Relaxed structures: W3Mo4

A uniaxial stress strained W3Mo4 along [0001]. Positive strain is tensile. Indices refer to the conventional cell of the ordered crystal (R3m). On the cubic axes of the simpler crystal in which Mo and W aren't told apart, [0001] is of the type <111>. The atoms and the rest of the lattice relaxed, so that the only stress is the imposed one.

W3Mo4 (R3m), -0.75% uniaxial strain along [0001], relaxed in PBEsol (VASP):
{"group": "R3m", "cell": {"a": 4.452, "c": 18.923}, "sites": [["Mo", "3a", 0, 0, 0.0002], ["Mo", "3a", 0, 0, 0.4285], ["Mo", "3a", 0, 0, 0.7142], ["Mo", "3a", 0, 0, 0.857], ["W", "3a", 0, 0, 0.1428], ["W", "3a", 0, 0, 0.2859], ["W", "3a", 0, 0, 0.5713]]}

W3Mo4 (R3m), +0.75% uniaxial strain along [0001], relaxed in PBEsol (VASP):
{"group": "R3m", "cell": {"a": 4.43, "c": 19.209}, "sites": [["Mo", "3a", 0, 0, 0.0002], ["Mo", "3a", 0, 0, 0.4285], ["Mo", "3a", 0, 0, 0.7142], ["Mo", "3a", 0, 0, 0.8571], ["W", "3a", 0, 0, 0.1429], ["W", "3a", 0, 0, 0.2858], ["W", "3a", 0, 0, 0.5713]]}

W3Mo4 (R3m), +1.5% uniaxial strain along [0001], relaxed in PBEsol (VASP):
{"group": "R3m", "cell": {"a": 4.42, "c": 19.352}, "sites": [["Mo", "3a", 0, 0, 0.1429], ["Mo", "3a", 0, 0, 0.2858], ["Mo", "3a", 0, 0, 0.5715], ["Mo", "3a", 0, 0, 0.9998], ["W", "3a", 0, 0, 0.4287], ["W", "3a", 0, 0, 0.7142], ["W", "3a", 0, 0, 0.8571]]}

W3Mo4 (R3m), +1.5% uniaxial strain along [0001], other dimensions held, relaxed in PBEsol (VASP):
{"group": "R3m", "cell": {"a": 4.441, "c": 19.352}, "sites": [["Mo", "3a", 0, 0, 0.1429], ["Mo", "3a", 0, 0, 0.2858], ["Mo", "3a", 0, 0, 0.5715], ["Mo", "3a", 0, 0, 0.9998], ["W", "3a", 0, 0, 0.4287], ["W", "3a", 0, 0, 0.7142], ["W", "3a", 0, 0, 0.8571]]}
